Relaxed structures: Ti2O

The amount of Au in Ti2O was varied, by putting it in place of one Ti atom in cells of 27, 12 and 6 atoms. In each cell the atoms and the lattice relaxed.

Ti2O (P-3m1), relaxed in OFR2 (VASP):
{"group": "P-3m1", "cell": {"a": 2.949, "c": 4.775}, "sites": [["O", "1a", 0, 0, 0], ["Ti", "2d", "1/3", "2/3", 0.7325]]}

Ti2O (P-3m1), relaxed in HSE03 (our DFT code):
{"group": "P-3m1", "cell": {"a": 2.94, "c": 4.784}, "sites": [["O", "1a", 0, 0, 0], ["Ti", "2d", "1/3", "2/3", 0.7306]]}

Au substituting for Ti in Ti2O (P-3m1), 5.56% Au, relaxed in r2SCAN (our DFT code):
{"group": "R3m", "cell": {"a": 8.875, "c": 14.618}, "sites": [["Au", "3a", 0, 0, 0.2376], ["O", "9b", 0.2133, 0.4265, 0.768], ["O", "9b", 0.2177, 0.1088, 0.7783], ["O", "9b", 0.2184, 0.4368, 0.1109], ["Ti", "3a", 0, 0, 0.525], ["Ti", "3a", 0, 0, 0.8669], ["Ti", "9b", 0.098, 0.549, 0.0308], ["Ti", "9b", 0.1094, 0.2187, 0.0224], ["Ti", "9b", 0.1096, 0.2192, 0.6822], ["Ti", "18c", 0.0061, 0.3371, 0.8655]]}

Au substituting for Ti in Ti2O (P-3m1), 5.56% Au, relaxed in PBEsol (our DFT code):
{"group": "R3m", "cell": {"a": 8.858, "c": 14.405}, "sites": [["Au", "3a", 0, 0, 0.904], ["O", "9b", 0.214, 0.4279, 0.4346], ["O", "9b", 0.2174, 0.1087, 0.4454], ["O", "9b", 0.2185, 0.437, 0.7775], ["Ti", "3a", 0, 0, 0.1899], ["Ti", "3a", 0, 0, 0.5324], ["Ti", "9b", 0.099, 0.5495, 0.6994], ["Ti", "9b", 0.1093, 0.2185, 0.3503], ["Ti", "9b", 0.1094, 0.2189, 0.6901], ["Ti", "18c", 0.0061, 0.3374, 0.5303]]}

Au substituting for Ti in Ti2O (P-3m1), 5.56% Au, relaxed in HSE06 (our DFT code):
{"group": "R3m", "cell": {"a": 8.837, "c": 14.523}, "sites": [["Au", "3a", 0, 0, 0.9038], ["O", "9b", 0.2121, 0.4243, 0.4345], ["O", "9b", 0.2168, 0.4337, 0.7776], ["O", "9b", 0.2173, 0.1086, 0.4445], ["Ti", "3a", 0, 0, 0.1884], ["Ti", "3a", 0, 0, 0.534], ["Ti", "9b", 0.0992, 0.5496, 0.6987], ["Ti", "9b", 0.1093, 0.2186, 0.3477], ["Ti", "9b", 0.1095, 0.219, 0.689], ["Ti", "18c", 0.0062, 0.3374, 0.5329]]}

Au substituting for Ti in Ti2O (P-3m1), 12.5% Au, relaxed in r2SCAN (our DFT code):
12
Lattice="-2.9753 0.0024 4.9294 2.9753 0.0024 4.9294 2.9753 5.1669 0.0025" pbc="T T T"
Au 0 1.594 1.825
Ti 0 3.535 3.486
Ti 2.975 3.452 3.619
Ti -1.575 0.88 3.762
Ti 1.575 0.88 3.762
O 1.361 2.681 4.771
O 0 5.028 4.799
O 2.975 5.154 4.925
Ti 0 1.766 6.183
Ti 1.481 4.271 6.169
Ti 4.47 4.271 6.169
O 1.614 2.684 9.7

Au substituting for Ti in Ti2O (P-3m1), 12.5% Au, relaxed in PBEsol (our DFT code):
12
Lattice="-2.9628 0.0019 4.8621 2.9628 0.0019 4.8621 2.9628 5.163 0.0019" pbc="T T T"
Au 0 1.587 1.787
Ti 0 3.526 3.438
Ti 2.963 3.455 3.582
Ti -1.559 0.881 3.745
Ti 1.559 0.881 3.745
O 1.354 2.685 4.711
O 0 5.015 4.738
O 2.963 5.149 4.859
Ti 0 1.76 6.068
Ti 1.476 4.269 6.057
Ti 4.45 4.269 6.057
O 1.609 2.687 9.573

Au substituting for Ti in Ti2O (P-3m1), 12.5% Au, relaxed in HSE06 (our DFT code):
12
Lattice="-2.9642 -0.021 4.8801 2.9642 -0.021 4.8801 2.9642 5.1774 -0.0222" pbc="T T T"
Au 0 1.569 1.787
Ti 0 3.518 3.414
Ti 2.964 3.422 3.556
Ti -1.565 0.86 3.756
Ti 1.565 0.86 3.756
O 1.35 2.689 4.699
O 0 4.995 4.72
O 2.964 5.112 4.854
Ti 0 1.766 6.094
Ti 1.485 4.266 6.095
Ti 4.443 4.266 6.095
O 1.615 2.668 9.579

Au substituting for Ti in Ti2O (P-3m1), 25% Au, relaxed in r2SCAN (our DFT code):
6
Lattice="1.5022 2.6018 0 -3.0043 0 0 0 0 10.7005" pbc="T T T"
Au 0 1.735 2.13
Ti -1.502 0.867 4.238
O 0 0 5.461
Ti 0 1.735 6.671
Ti -1.502 0.867 9.049
O 0 0 9.904

Au substituting for Ti in Ti2O (P-3m1), 25% Au, relaxed in PBEsol (our DFT code):
6
Lattice="1.4988 2.5959 0 -2.9975 0 0 0 0 10.6549" pbc="T T T"
Au 0 1.731 2.172
Ti -1.499 0.865 4.264
O 0 0 5.442
Ti 0 1.731 6.608
Ti -1.499 0.865 8.987
O 0 0 9.819

Au substituting for Ti in Ti2O (P-3m1), 25% Au, relaxed in OFR2 (VASP):
6
Lattice="1.4975 2.5937 0 -2.995 0 0 0 0 10.5824" pbc="T T T"
Au 0 1.729 2.09
Ti -1.497 0.865 4.183
O 0 0 5.395
Ti 0 1.729 6.594
Ti -1.497 0.865 8.956
O 0 0 9.821

Au substituting for Ti in Ti2O (P-3m1), 25% Au, relaxed in HSE06 (our DFT code):
6
Lattice="1.4949 2.5893 0 -2.9899 0 0 0 0 11.323" pbc="T T T"
Au 0 1.726 2.489
Ti -1.495 0.863 4.618
O 0 0 5.834
Ti 0 1.726 7.039
Ti -1.495 0.863 9.408
O 0 0 10.243

Au substituting for Ti in Ti2O (P-3m1), 25% Au, relaxed in HSE03 (our DFT code):
6
Lattice="1.4974 2.5935 0 -2.9948 0 0 0 0 11.376" pbc="T T T"
Au 0 1.729 2.525
Ti -1.497 0.865 4.654
O 0 0 5.866
Ti 0 1.729 7.064
Ti -1.497 0.865 9.439
O 0 0 10.268

Au substituting for Ti in Ti2O (P-3m1), 25% Au, relaxed in LDA (SIESTA):
6
Lattice="1.4911 2.5826 0 -2.9822 0 0 0 0 10.1728" pbc="T T T"
Au 0 1.722 1.937
Ti -1.491 0.861 4.006
O 0 0 5.163
Ti 0 1.722 6.317
Ti -1.491 0.861 8.669
O 0 0 9.514
